Relaxed structures: BaSnZr2O6

Hydrostatic pressure was applied to BaSnZr2O6. The atoms and the lattice relaxed at each pressure.

BaSnZr2O6 (P4/mmm), at 2 GPa, relaxed in PBEsol (VASP):
{"group": "P4/mmm", "cell": {"a": 4.146, "c": 8.286}, "sites": [["Ba", "1a", 0, 0, 0], ["O", "1c", 0.5, 0.5, 0], ["O", "1d", 0.5, 0.5, 0.5], ["O", "4i", 0, 0.5, 0.2523], ["Sn", "1b", 0, 0, 0.5], ["Zr", "2h", 0.5, 0.5, 0.2533]]}

BaSnZr2O6 (P4/mmm), at 4 GPa, relaxed in PBEsol (VASP):
{"group": "P4/mmm", "cell": {"a": 4.131, "c": 8.255}, "sites": [["Ba", "1a", 0, 0, 0], ["O", "1c", 0.5, 0.5, 0], ["O", "1d", 0.5, 0.5, 0.5], ["O", "4i", 0, 0.5, 0.2524], ["Sn", "1b", 0, 0, 0.5], ["Zr", "2h", 0.5, 0.5, 0.2532]]}

BaSnZr2O6 (P4/mmm), at 8 GPa, relaxed in PBEsol (VASP):
{"group": "P4/mmm", "cell": {"a": 4.102, "c": 8.198}, "sites": [["Ba", "1a", 0, 0, 0], ["O", "1c", 0.5, 0.5, 0], ["O", "1d", 0.5, 0.5, 0.5], ["O", "4i", 0, 0.5, 0.2524], ["Sn", "1b", 0, 0, 0.5], ["Zr", "2h", 0.5, 0.5, 0.2531]]}
